Relaxed structures: Hf2N2S

In Hf2N2S, every S atom was replaced by Se or Te. Each began in the structure of Hf2N2S, and the atoms and the lattice relaxed within its symmetry.

Hf2N2S (P63/mmc), relaxed in r2SCAN (our DFT code):
{"group": "P6_3/mmc", "cell": {"a": 3.581, "c": 12.791}, "sites": [["Hf", "4f", "1/3", "2/3", 0.1021], ["N", "4f", "1/3", "2/3", 0.5678], ["S", "2b", 0, 0, 0.25]]}

Hf2N2S (P63/mmc), relaxed in rev-vdW-DF2 (Quantum ESPRESSO):
{"group": "P6_3/mmc", "cell": {"a": 3.577, "c": 12.729}, "sites": [["Hf", "4f", "1/3", "2/3", 0.1025], ["N", "4f", "1/3", "2/3", 0.5682], ["S", "2b", 0, 0, 0.25]]}

Hf2N2Se (P63/mmc), relaxed in rev-vdW-DF2 (Quantum ESPRESSO):
{"group": "P6_3/mmc", "cell": {"a": 3.611, "c": 13.144}, "sites": [["Hf", "4f", "1/3", "2/3", 0.0984], ["N", "4f", "1/3", "2/3", 0.5663], ["Se", "2b", 0, 0, 0.25]]}

Hf2N2Te (P63/mmc), relaxed in PBEsol (VASP):
{"group": "P6_3/mmc", "cell": {"a": 3.634, "c": 13.894}, "sites": [["Hf", "4f", "1/3", "2/3", 0.0907], ["N", "4f", "1/3", "2/3", 0.5631], ["Te", "2b", 0, 0, 0.25]]}

Hf2N2Te (P63/mmc), relaxed in rev-vdW-DF2 (Quantum ESPRESSO):
{"group": "P6_3/mmc", "cell": {"a": 3.659, "c": 13.986}, "sites": [["Hf", "4f", "1/3", "2/3", 0.0908], ["N", "4f", "1/3", "2/3", 0.5631], ["Te", "2b", 0, 0, 0.25]]}

Hf2N2Se (P63/mmc), held on the lattice of Hf2N2S, relaxed in r2SCAN (our DFT code):
{"group": "P6_3/mmc", "cell": {"a": 3.581, "c": 12.791}, "sites": [["Hf", "4f", "1/3", "2/3", 0.0996], ["N", "4f", "1/3", "2/3", 0.5672], ["Se", "2b", 0, 0, 0.25]]}

Hf2N2Se (P63/mmc), held on the lattice of Hf2N2S, relaxed in PBEsol (VASP):
{"group": "P6_3/mmc", "cell": {"a": 3.557, "c": 12.627}, "sites": [["Hf", "4f", "1/3", "2/3", 0.1], ["N", "4f", "1/3", "2/3", 0.5679], ["Se", "2b", 0, 0, 0.25]]}

Hf2N2Se (P63/mmc), held on the lattice of Hf2N2S, relaxed in rev-vdW-DF2 (Quantum ESPRESSO):
{"group": "P6_3/mmc", "cell": {"a": 3.577, "c": 12.729}, "sites": [["Hf", "4f", "1/3", "2/3", 0.1], ["N", "4f", "1/3", "2/3", 0.5677], ["Se", "2b", 0, 0, 0.25]]}
